Relaxed structures: Pd2NiTe2

Films of Pd2NiTe2 with (010) faces were cut to different thicknesses. Each has the bulk's composition, and bare surfaces. The in-plane lattice was held at the bulk's, and all atoms relaxed.

Pd2NiTe2 (Ibam), relaxed in r2SCAN:
{"group": "Ibam", "cell": {"a": 6.359, "b": 11.444, "c": 5.131}, "sites": [["Ni", "4a", 0, 0, 0.25], ["Pd", "8j", 0.1323, 0.3952, 0.5], ["Te", "8j", 0.2214, 0.1442, 0.5]]}

Pd2NiTe2 (Ibam), relaxed in PBEsol:
{"group": "Ibam", "cell": {"a": 6.251, "b": 11.275, "c": 5.095}, "sites": [["Ni", "4a", 0, 0, 0.25], ["Pd", "8j", 0.1338, 0.3967, 0.5], ["Te", "8j", 0.2195, 0.1478, 0.5]]}

Pd2NiTe2 (Ibam), relaxed in r2SCAN+rVV10:
{"group": "Ibam", "cell": {"a": 6.314, "b": 11.325, "c": 5.13}, "sites": [["Ni", "4a", 0, 0, 0.25], ["Pd", "8j", 0.1331, 0.3954, 0.5], ["Te", "8j", 0.2208, 0.1454, 0.5]]}

The (010) surface of Pd2NiTe2 (Ibam), 5.6 Å film, relaxed in r2SCAN:
10
Lattice="5.1294 0 0 0 6.3589 0 0 0 16.3327" pbc="T T F"
Te 2.565 1.717 6.469
Te 0 4.641 6.469
Pd 0 0.89 7.087
Pd 2.565 5.469 7.087
Ni 1.282 3.179 8.166
Ni 3.847 3.179 8.166
Pd 2.565 0.89 9.246
Pd 0 5.469 9.246
Te 0 1.717 9.864
Te 2.565 4.641 9.864

The (010) surface of Pd2NiTe2 (Ibam), 5.6 Å film, relaxed in PBEsol:
10
Lattice="5.0947 0 0 0 6.2509 0 0 0 16.3327" pbc="T T F"
Te 2.547 1.694 6.464
Te 0 4.557 6.464
Pd 0 0.886 7.105
Pd 2.547 5.365 7.105
Ni 1.274 3.125 8.166
Ni 3.821 3.125 8.166
Pd 2.547 0.886 9.228
Pd 0 5.365 9.228
Te 0 1.694 9.868
Te 2.547 4.557 9.868

The (010) surface of Pd2NiTe2 (Ibam), 5.6 Å film, relaxed in r2SCAN+rVV10:
10
Lattice="5.1296 0 0 0 6.3136 0 0 0 16.3327" pbc="T T F"
Te 2.565 1.71 6.466
Te 0 4.604 6.466
Pd 0 0.887 7.094
Pd 2.565 5.426 7.094
Ni 1.282 3.157 8.166
Ni 3.847 3.157 8.166
Pd 2.565 0.887 9.239
Pd 0 5.426 9.239
Te 0 1.71 9.867
Te 2.565 4.604 9.867

The (010) surface of Pd2NiTe2 (Ibam), 11.3 Å film, relaxed in r2SCAN:
20
Lattice="5.1294 0 0 0 6.3589 0 0 0 21.9699" pbc="T T F"
Te 2.565 1.719 6.428
Te 0 4.64 6.428
Pd 0 0.823 7.087
Pd 2.565 5.536 7.087
Ni 1.282 3.179 8.107
Ni 3.847 3.179 8.107
Pd 2.565 0.877 9.376
Pd 0 5.482 9.376
Te 0 1.788 9.786
Te 2.565 4.571 9.786
Te 2.565 1.392 12.184
Te 0 4.967 12.184
Pd 0 2.303 12.594
Pd 2.565 4.056 12.594
Ni 1.282 0 13.863
Ni 3.847 0 13.863
Pd 2.565 2.356 14.883
Pd 0 4.003 14.883
Te 0 1.461 15.542
Te 2.565 4.898 15.542

The (010) surface of Pd2NiTe2 (Ibam), 11.3 Å film, relaxed in PBEsol:
20
Lattice="5.0947 0 0 0 6.2509 0 0 0 21.9699" pbc="T T F"
Te 2.547 1.698 6.465
Te 0 4.552 6.465
Pd 0 0.826 7.135
Pd 2.547 5.424 7.135
Ni 1.274 3.125 8.149
Ni 3.821 3.125 8.149
Pd 2.547 0.874 9.366
Pd 0 5.377 9.366
Te 0 1.764 9.839
Te 2.547 4.487 9.839
Te 2.547 1.362 12.131
Te 0 4.889 12.131
Pd 0 2.252 12.604
Pd 2.547 3.999 12.604
Ni 1.274 0 13.821
Ni 3.821 0 13.821
Pd 2.547 2.299 14.835
Pd 0 3.952 14.835
Te 0 1.427 15.505
Te 2.547 4.824 15.505

The (010) surface of Pd2NiTe2 (Ibam), 11.3 Å film, relaxed in r2SCAN+rVV10:
20
Lattice="5.1296 0 0 0 6.3136 0 0 0 21.9699" pbc="T T F"
Te 2.565 1.712 6.448
Te 0 4.602 6.448
Pd 0 0.823 7.114
Pd 2.565 5.491 7.114
Ni 1.282 3.157 8.13
Ni 3.847 3.157 8.13
Pd 2.565 0.878 9.381
Pd 0 5.436 9.381
Te 0 1.776 9.806
Te 2.565 4.537 9.806
Te 2.565 1.38 12.164
Te 0 4.933 12.164
Pd 0 2.279 12.589
Pd 2.565 4.034 12.589
Ni 1.282 0 13.84
Ni 3.847 0 13.84
Pd 2.565 2.334 14.856
Pd 0 3.98 14.856
Te 0 1.445 15.522
Te 2.565 4.869 15.522

The (010) surface of Pd2NiTe2 (Ibam), 16.9 Å film, relaxed in r2SCAN:
30
Lattice="5.1294 0 0 0 6.3589 0 0 0 27.6072" pbc="T T F"
Te 2.565 1.717 6.355
Te 0 4.642 6.355
Pd 0 0.813 7.05
Pd 2.565 5.546 7.05
Ni 1.282 3.179 8.029
Ni 3.847 3.179 8.029
Pd 2.565 0.873 9.352
Pd 0 5.485 9.352
Te 0 1.795 9.721
Te 2.565 4.564 9.721
Te 2.565 1.41 12.151
Te 0 4.949 12.151
Pd 0 2.339 12.609
Pd 2.565 4.02 12.609
Ni 1.282 0 13.804
Ni 3.847 0 13.804
Pd 2.565 2.339 14.999
Pd 0 4.02 14.999
Te 0 1.41 15.457
Te 2.565 4.949 15.457
Te 2.565 1.795 17.886
Te 0 4.564 17.886
Pd 0 0.873 18.255
Pd 2.565 5.485 18.255
Ni 1.282 3.179 19.578
Ni 3.847 3.179 19.578
Pd 2.565 0.813 20.557
Pd 0 5.546 20.557
Te 0 1.717 21.252
Te 2.565 4.642 21.252

The (010) surface of Pd2NiTe2 (Ibam), 16.9 Å film, relaxed in PBEsol:
30
Lattice="5.0947 0 0 0 6.2509 0 0 0 27.6072" pbc="T T F"
Te 2.547 1.699 6.438
Te 0 4.552 6.438
Pd 0 0.819 7.134
Pd 2.547 5.432 7.134
Ni 1.274 3.125 8.122
Ni 3.821 3.125 8.122
Pd 2.547 0.87 9.373
Pd 0 5.381 9.373
Te 0 1.77 9.824
Te 2.547 4.48 9.824
Te 2.547 1.375 12.137
Te 0 4.876 12.137
Pd 0 2.288 12.641
Pd 2.547 3.962 12.641
Ni 1.274 0 13.804
Ni 3.821 0 13.804
Pd 2.547 2.288 14.966
Pd 0 3.962 14.966
Te 0 1.375 15.47
Te 2.547 4.876 15.47
Te 2.547 1.77 17.783
Te 0 4.48 17.783
Pd 0 0.87 18.234
Pd 2.547 5.381 18.234
Ni 1.274 3.125 19.485
Ni 3.821 3.125 19.485
Pd 2.547 0.819 20.474
Pd 0 5.432 20.474
Te 0 1.699 21.169
Te 2.547 4.552 21.169

The (010) surface of Pd2NiTe2 (Ibam), 16.9 Å film, relaxed in r2SCAN+rVV10:
30
Lattice="5.1296 0 0 0 6.3136 0 0 0 27.6072" pbc="T T F"
Te 2.565 1.711 6.405
Te 0 4.603 6.405
Pd 0 0.814 7.102
Pd 2.565 5.5 7.102
Ni 1.282 3.157 8.085
Ni 3.847 3.157 8.085
Pd 2.565 0.873 9.38
Pd 0 5.44 9.38
Te 0 1.784 9.772
Te 2.565 4.529 9.772
Te 2.565 1.397 12.155
Te 0 4.916 12.155
Pd 0 2.314 12.623
Pd 2.565 3.999 12.623
Ni 1.282 0 13.804
Ni 3.847 0 13.804
Pd 2.565 2.314 14.984
Pd 0 3.999 14.984
Te 0 1.397 15.452
Te 2.565 4.916 15.452
Te 2.565 1.784 17.835
Te 0 4.529 17.835
Pd 0 0.873 18.227
Pd 2.565 5.44 18.227
Ni 1.282 3.157 19.523
Ni 3.847 3.157 19.523
Pd 2.565 0.814 20.505
Pd 0 5.5 20.505
Te 0 1.711 21.202
Te 2.565 4.603 21.202

The (010) surface of Pd2NiTe2 (Ibam), 22.5 Å film, relaxed in r2SCAN:
40
Lattice="5.1294 0 0 0 6.3589 0 0 0 33.2444" pbc="T T F"
Te 2.565 1.715 6.327
Te 0 4.644 6.327
Pd 0 0.816 7.014
Pd 2.565 5.543 7.014
Ni 1.282 3.179 7.997
Ni 3.847 3.179 7.997
Pd 2.565 0.875 9.311
Pd 0 5.484 9.311
Te 0 1.795 9.684
Te 2.565 4.563 9.684
Te 2.565 1.411 12.091
Te 0 4.948 12.091
Pd 0 2.339 12.569
Pd 2.565 4.02 12.569
Ni 1.282 0 13.736
Ni 3.847 0 13.736
Pd 2.565 2.343 14.969
Pd 0 4.016 14.969
Te 0 1.406 15.395
Te 2.565 4.953 15.395
Te 2.565 1.774 17.849
Te 0 4.585 17.849
Pd 0 0.836 18.276
Pd 2.565 5.523 18.276
Ni 1.282 3.179 19.508
Ni 3.847 3.179 19.508
Pd 2.565 0.841 20.676
Pd 0 5.518 20.676
Te 0 1.768 21.153
Te 2.565 4.591 21.153
Te 2.565 1.384 23.56
Te 0 4.975 23.56
Pd 0 2.304 23.934
Pd 2.565 4.055 23.934
Ni 1.282 0 25.247
Ni 3.847 0 25.247
Pd 2.565 2.363 26.231
Pd 0 3.996 26.231
Te 0 1.464 26.918
Te 2.565 4.895 26.918

The (010) surface of Pd2NiTe2 (Ibam), 22.5 Å film, relaxed in PBEsol:
40
Lattice="5.0947 0 0 0 6.2509 0 0 0 33.2444" pbc="T T F"
Te 2.547 1.696 6.447
Te 0 4.555 6.447
Pd 0 0.821 7.139
Pd 2.547 5.43 7.139
Ni 1.274 3.125 8.126
Ni 3.821 3.125 8.126
Pd 2.547 0.872 9.377
Pd 0 5.379 9.377
Te 0 1.771 9.826
Te 2.547 4.48 9.826
Te 2.547 1.376 12.123
Te 0 4.875 12.123
Pd 0 2.288 12.642
Pd 2.547 3.963 12.642
Ni 1.274 0 13.785
Ni 3.821 0 13.785
Pd 2.547 2.294 14.973
Pd 0 3.957 14.973
Te 0 1.372 15.456
Te 2.547 4.879 15.456
Te 2.547 1.754 17.788
Te 0 4.497 17.788
Pd 0 0.832 18.271
Pd 2.547 5.419 18.271
Ni 1.274 3.125 19.46
Ni 3.821 3.125 19.46
Pd 2.547 0.838 20.602
Pd 0 5.413 20.602
Te 0 1.749 21.122
Te 2.547 4.502 21.122
Te 2.547 1.354 23.418
Te 0 4.897 23.418
Pd 0 2.253 23.867
Pd 2.547 3.998 23.867
Ni 1.274 0 25.118
Ni 3.821 0 25.118
Pd 2.547 2.304 26.105
Pd 0 3.947 26.105
Te 0 1.429 26.798
Te 2.547 4.822 26.798

The (010) surface of Pd2NiTe2 (Ibam), 22.5 Å film, relaxed in r2SCAN+rVV10:
40
Lattice="5.1296 0 0 0 6.3136 0 0 0 33.2444" pbc="T T F"
Te 2.565 1.709 6.406
Te 0 4.605 6.406
Pd 0 0.817 7.097
Pd 2.565 5.496 7.097
Ni 1.282 3.157 8.082
Ni 3.847 3.157 8.082
Pd 2.565 0.876 9.369
Pd 0 5.438 9.369
Te 0 1.784 9.765
Te 2.565 4.53 9.765
Te 2.565 1.398 12.128
Te 0 4.916 12.128
Pd 0 2.315 12.613
Pd 2.565 3.999 12.613
Ni 1.282 0 13.769
Ni 3.847 0 13.769
Pd 2.565 2.319 14.983
Pd 0 3.994 14.983
Te 0 1.393 15.423
Te 2.565 4.921 15.423
Te 2.565 1.764 17.822
Te 0 4.55 17.822
Pd 0 0.838 18.261
Pd 2.565 5.476 18.261
Ni 1.282 3.157 19.475
Ni 3.847 3.157 19.475
Pd 2.565 0.842 20.631
Pd 0 5.472 20.631
Te 0 1.759 21.117
Te 2.565 4.555 21.117
Te 2.565 1.373 23.479
Te 0 4.941 23.479
Pd 0 2.281 23.875
Pd 2.565 4.032 23.875
Ni 1.282 0 25.163
Ni 3.847 0 25.163
Pd 2.565 2.339 26.148
Pd 0 3.974 26.148
Te 0 1.448 26.838
Te 2.565 4.866 26.838
